Relaxed structures: CoZn8

In CoZn8, a fraction x of the Zn atoms was replaced by Mg. Every composition used one cell of 9 atoms with 8 of these sites, and the atoms and the lattice relaxed.

CoZn8 (P-62m), spin-polarized, relaxed in r2SCAN (VASP):
{"group": "P-62m", "cell": {"a": 7.325, "c": 2.645}, "sites": [["Co", "1a", 0, 0, 0], ["Zn", "2d", "1/3", "2/3", 0.5], ["Zn", "3f", 0, 0.358, 0], ["Zn", "3g", 0, 0.7075, 0.5]]}

CoMg3Zn5 (P-62m), relaxed in PBEsol (VASP):
{"group": "P-62m", "cell": {"a": 7.325, "c": 2.959}, "sites": [["Co", "1a", 0, 0, 0], ["Mg", "3f", 0, 0.3657, 0], ["Zn", "2d", "1/3", "2/3", 0.5], ["Zn", "3g", 0, 0.7223, 0.5]]}

CoMg4Zn4 (P-6), unstable to distortion according to a learned potential, relaxed in PBEsol (VASP):
{"group": "P-6", "cell": {"a": 7.616, "c": 2.913}, "sites": [["Co", "1a", 0, 0, 0], ["Mg", "1d", "1/3", "2/3", 0.5], ["Mg", "3k", 0.2757, 0.268, 0.5], ["Zn", "1f", "2/3", "1/3", 0.5], ["Zn", "3j", 0.354, 0.0048, 0]]}

CoMg7Zn (P-6), relaxed in PBEsol (VASP):
{"group": "P-6", "cell": {"a": 7.93, "c": 3.171}, "sites": [["Co", "1a", 0, 0, 0], ["Mg", "1d", "1/3", "2/3", 0.5], ["Mg", "3j", 0.3829, 0.0233, 0], ["Mg", "3k", 0.0034, 0.7457, 0.5], ["Zn", "1f", "2/3", "1/3", 0.5]]}

CoMg8 (P-62m), relaxed in PBEsol (VASP):
{"group": "P-62m", "cell": {"a": 8.213, "c": 3.154}, "sites": [["Co", "1a", 0, 0, 0], ["Mg", "2d", "1/3", "2/3", 0.5], ["Mg", "3f", 0, 0.3551, 0], ["Mg", "3g", 0, 0.7475, 0.5]]}
